Relaxed structures: CaRuPtSi2

One point defect at a time was put into CaRuPtSi2: Ca-on-Pt antisite; Ru-on-Pt antisite; Ca interstitial. The perfect cell has 25 atoms. Its lattice was held, and the atoms relaxed.

A neutral Ca-on-Pt antisite in CaRuPtSi2 (I-4m2), 25-atom cell, relaxed in r2SCAN:
{"group": "I-4", "cell": {"a": 9.159, "c": 10.043}, "sites": [["Ca", "2a", 0, 0, 0], ["Ca", "2d", 0, 0.5, 0.75], ["Ca", "8g", 0.0985, 0.7033, 0.4962], ["Pt", "8g", 0.1004, 0.2016, 0.2531], ["Ru", "2c", 0, 0.5, 0.25], ["Ru", "8g", 0.0982, 0.1984, 0.7487], ["Si", "4e", 0, 0, 0.3769], ["Si", "8g", 0.0994, 0.7029, 0.127], ["Si", "8g", 0.1088, 0.7173, 0.8849]]}

A neutral Ca-on-Pt antisite in CaRuPtSi2 (I-4m2), 25-atom cell, relaxed in PBEsol:
{"group": "I-4", "cell": {"a": 9.104, "c": 10.005}, "sites": [["Ca", "2a", 0, 0, 0], ["Ca", "2d", 0, 0.5, 0.75], ["Ca", "8g", 0.0985, 0.703, 0.4961], ["Pt", "8g", 0.1005, 0.2014, 0.2536], ["Ru", "2c", 0, 0.5, 0.25], ["Ru", "8g", 0.0981, 0.1988, 0.7486], ["Si", "4e", 0, 0, 0.378], ["Si", "8g", 0.099, 0.703, 0.1261], ["Si", "8g", 0.1085, 0.7169, 0.8856]]}

A neutral Ru-on-Pt antisite in CaRuPtSi2 (I-4m2), 25-atom cell, relaxed in r2SCAN:
{"group": "I-4", "cell": {"a": 9.159, "c": 10.043}, "sites": [["Ca", "2a", 0, 0, 0], ["Ca", "8g", 0.1005, 0.6995, 0.5003], ["Pt", "8g", 0.1018, 0.2006, 0.2496], ["Ru", "2c", 0, 0.5, 0.25], ["Ru", "2d", 0, 0.5, 0.75], ["Ru", "8g", 0.1001, 0.1971, 0.7502], ["Si", "4e", 0, 0, 0.3739], ["Si", "8g", 0.0978, 0.6942, 0.8699], ["Si", "8g", 0.0992, 0.7003, 0.1258]]}

A neutral Ru-on-Pt antisite in CaRuPtSi2 (I-4m2), 25-atom cell, relaxed in PBEsol:
{"group": "I-4", "cell": {"a": 9.104, "c": 10.005}, "sites": [["Ca", "2a", 0, 0, 0], ["Ca", "8g", 0.1004, 0.6995, 0.5004], ["Pt", "8g", 0.1018, 0.2007, 0.2496], ["Ru", "2c", 0, 0.5, 0.25], ["Ru", "2d", 0, 0.5, 0.75], ["Ru", "8g", 0.1001, 0.1971, 0.7502], ["Si", "4e", 0, 0, 0.3751], ["Si", "8g", 0.0979, 0.6943, 0.8713], ["Si", "8g", 0.0992, 0.7002, 0.1243]]}

A neutral Ca interstitial in CaRuPtSi2 (I-4m2), 25-atom cell, relaxed in r2SCAN:
26
Lattice="2.0481 -6.1443 -5.0216 2.0481 -6.1443 5.0216 -6.1443 -2.0481 -5.0216" pbc="T T T"
Pt -4.164 -6.209 -7.616
Ru -2.088 -8.225 -7.496
Ca -2.159 -10.304 -5.02
Ca -2.238 -6.199 -5.013
Ca 0.827 -6.078 -4.98
Si -0.031 -12.234 -3.776
Si -0.104 -8.29 -3.776
Si -4.091 -4.265 -3.697
Si -0.14 -3.972 -3.697
Pt -2.096 -8.221 -2.55
Pt 1.981 -8.171 -2.595
Ru -0.067 -10.262 -2.54
Ru -0.094 -6.155 -2.475
Ru -4.168 -6.215 -2.427
Pt -2.116 -4.118 -2.445
Si -2.049 -10.381 -1.307
Si 1.914 -10.144 -1.307
Si 1.981 -6.166 -1.253
Si -2.09 -6.12 -1.241
Si -2.141 -2.116 -1.241
Ca -3.01 -8.302 0.042
Ca 0.055 -8.181 0.008
Ca -0.024 -4.077 0.001
Si 1.981 -6.166 1.255
Pt -0.087 -6.16 2.471
Ru 1.985 -8.166 2.595

A neutral Ca interstitial in CaRuPtSi2 (I-4m2), 25-atom cell, relaxed in PBEsol:
26
Lattice="2.0358 -6.1074 -5.0027 2.0358 -6.1074 5.0027 -6.1074 -2.0358 -5.0027" pbc="T T T"
Pt -4.141 -6.173 -7.589
Ru -2.076 -8.177 -7.474
Ca -2.144 -10.241 -5.002
Ca -2.219 -6.167 -4.995
Ca 0.824 -6.046 -4.96
Si -0.03 -12.16 -3.769
Si -0.104 -8.241 -3.769
Si -4.066 -4.243 -3.702
Si -0.14 -3.943 -3.702
Pt 1.971 -8.122 -2.587
Ru -0.067 -10.201 -2.526
Pt -2.083 -8.173 -2.535
Ru -0.094 -6.117 -2.471
Ru -4.144 -6.179 -2.414
Pt -2.103 -4.093 -2.441
Si -2.036 -10.322 -1.284
Si 1.902 -10.08 -1.284
Si -2.076 -6.084 -1.23
Si 1.969 -6.129 -1.241
Si -2.129 -2.103 -1.23
Ca -2.994 -8.248 0.043
Ca 0.05 -8.127 0.008
Ca -0.026 -4.053 0.001
Si 1.969 -6.129 1.242
Pt -0.087 -6.121 2.467
Ru 1.975 -8.115 2.589

A neutral Ca interstitial in CaRuPtSi2 (I-4m2), 25-atom cell, relaxed in r2SCAN+SOC:
26
Lattice="2.0469 -6.1407 -5.0197 2.0469 -6.1407 5.0197 -6.1407 -2.0469 -5.0197" pbc="T T T"
Pt -4.162 -6.205 -7.613
Ru -2.087 -8.221 -7.494
Ca -2.158 -10.298 -5.018
Ca -2.236 -6.196 -5.012
Ca 0.827 -6.074 -4.977
Si -0.03 -12.228 -3.775
Si -0.105 -8.285 -3.775
Si -4.088 -4.262 -3.696
Si -0.14 -3.969 -3.696
Pt 1.98 -8.167 -2.593
Ru -0.067 -10.256 -2.54
Pt -2.095 -8.216 -2.549
Ru -0.095 -6.151 -2.474
Ru -4.166 -6.212 -2.426
Pt -2.114 -4.116 -2.443
Si -2.047 -10.374 -1.306
Si 1.912 -10.139 -1.306
Si 1.98 -6.163 -1.254
Si -2.089 -6.117 -1.241
Si -2.139 -2.114 -1.241
Ca -3.009 -8.298 0.043
Ca 0.055 -8.176 0.008
Ca -0.024 -4.074 0.001
Si 1.98 -6.163 1.253
Pt -0.087 -6.156 2.47
Ru 1.984 -8.16 2.594
